Relaxed structures: In4BAs2Sb3

In In4BAs2Sb3, one In atom in 12 (next to 4 Sb) was replaced by Sn or Pb. All runs used one cell of 30 atoms, in which the atoms and the lattice relaxed.

Sn substituting for In (next to 4 Sb) in In4BAs2Sb3 (Cm), 1 in 12, relaxed in PBEsol:
30
Lattice="6.4766 -3.7418 0.001 -6.4766 -3.7418 0 -0.0014 2.497 -17.8109" pbc="T T T"
B -2.137 -1.262 -17.699
B 6.453 -1.263 -17.698
B 2.158 -1.213 -17.698
Sb 0.009 -4.983 -15.424
Sb 2.158 -1.251 -15.424
Sb -2.17 -1.241 -15.425
In -4.319 -2.5 -14.284
In -0.008 -2.488 -14.292
In 4.323 -2.488 -14.292
As -4.319 -2.494 -11.663
As -0.003 -2.492 -11.673
As 4.318 -2.492 -11.672
In -2.158 -3.742 -10.804
In 2.158 -3.738 -10.809
In -0.003 0 -10.805
As -2.15 -3.748 -8.157
As 2.158 -3.728 -8.161
As -0.012 -0.006 -8.157
In 0.015 -4.998 -7.304
In -2.176 -1.256 -7.303
In 2.157 -1.23 -7.3
Sb -0.021 -4.976 -4.465
Sb 2.16 -1.27 -4.464
Sb -2.139 -1.235 -4.465
Sn -4.319 -2.494 -3.298
In 0.001 -2.494 -3.229
In 4.318 -2.495 -3.227
Sb -4.317 -2.495 -0.434
Sb 0.001 -2.493 -0.44
Sb 4.318 -2.493 -0.439

Pb substituting for In (next to 4 Sb) in In4BAs2Sb3 (Cm), 1 in 12, relaxed in PBEsol:
30
Lattice="6.4785 -3.7425 0.0001 -6.4785 -3.7425 0.0001 0 2.4955 -17.8973" pbc="T T T"
B -2.139 -1.259 -17.759
B 6.459 -1.26 -17.759
B 2.16 -1.22 -17.759
Sb 0.001 -4.987 -15.487
Sb -2.16 -1.245 -15.487
Sb 2.16 -1.248 -15.487
In -4.319 -2.495 -14.35
In -0.001 -2.493 -14.346
In 4.32 -2.493 -14.346
As -4.319 -2.496 -11.732
As 0 -2.495 -11.727
As 4.319 -2.495 -11.727
In -2.161 -3.742 -10.859
In 2.159 -3.746 -10.858
In 0.002 0 -10.859
As -2.157 -3.743 -8.215
As 2.159 -3.74 -8.214
As -0.002 -0.001 -8.215
In 2.159 -1.242 -7.351
In 0.004 -4.993 -7.349
In -2.164 -1.251 -7.35
Sb -0.066 -4.951 -4.523
Sb 2.16 -1.324 -4.526
Sb -2.094 -1.209 -4.524
Pb -4.319 -2.497 -3.3
In 0 -2.495 -3.255
In 4.319 -2.495 -3.255
Sb -4.319 -2.494 -0.362
Sb 0.001 -2.493 -0.448
Sb 4.318 -2.493 -0.448
